Relaxed structures: CsCaF3

In CsCaF3, every Ca atom was replaced by Sr, Cd or Pb. Each began in the structure of CsCaF3, and the atoms and the lattice relaxed within its symmetry.

CsCaF3 (Pm-3m), relaxed in r2SCAN+D3(BJ) (VASP):
{"group": "Pm-3m", "cell": {"a": 4.509}, "sites": [["Ca", "1b", 0.5, 0.5, 0.5], ["Cs", "1a", 0, 0, 0], ["F", "3c", 0, 0.5, 0.5]]}

CsSrF3 (Pm-3m), relaxed in PBEsol (Quantum ESPRESSO):
{"group": "Pm-3m", "cell": {"a": 4.735}, "sites": [["Cs", "1a", 0, 0, 0], ["F", "3c", 0, 0.5, 0.5], ["Sr", "1b", 0.5, 0.5, 0.5]]}

CsSrF3 (Pm-3m), relaxed in PBE (SIESTA):
{"group": "Pm-3m", "cell": {"a": 4.814}, "sites": [["Cs", "1a", 0, 0, 0], ["F", "3c", 0, 0.5, 0.5], ["Sr", "1b", 0.5, 0.5, 0.5]]}

CsCdF3 (Pm-3m), relaxed in r2SCAN+D3(BJ) (VASP):
{"group": "Pm-3m", "cell": {"a": 4.473}, "sites": [["Cd", "1b", 0.5, 0.5, 0.5], ["Cs", "1a", 0, 0, 0], ["F", "3c", 0, 0.5, 0.5]]}

CsPbF3 (Pm-3m), unstable to distortion according to a learned potential, relaxed in r2SCAN+D3(BJ) (VASP):
{"group": "Pm-3m", "cell": {"a": 4.816}, "sites": [["Cs", "1a", 0, 0, 0], ["F", "3c", 0, 0.5, 0.5], ["Pb", "1b", 0.5, 0.5, 0.5]]}

CsPbF3 (Pm-3m), held on the lattice of CsCaF3, relaxed in PBEsol (Quantum ESPRESSO):
{"group": "Pm-3m", "cell": {"a": 4.491}, "sites": [["Cs", "1a", 0, 0, 0], ["F", "3c", 0, 0.5, 0.5], ["Pb", "1b", 0.5, 0.5, 0.5]]}

CsPbF3 (Pm-3m), held on the lattice of CsCaF3, relaxed in r2SCAN+D3(BJ) (VASP):
{"group": "Pm-3m", "cell": {"a": 4.509}, "sites": [["Cs", "1a", 0, 0, 0], ["F", "3c", 0, 0.5, 0.5], ["Pb", "1b", 0.5, 0.5, 0.5]]}

CsPbF3 (Pm-3m), held on the lattice of CsCaF3, relaxed in PBE (SIESTA):
{"group": "Pm-3m", "cell": {"a": 4.573}, "sites": [["Cs", "1a", 0, 0, 0], ["F", "3c", 0, 0.5, 0.5], ["Pb", "1b", 0.5, 0.5, 0.5]]}
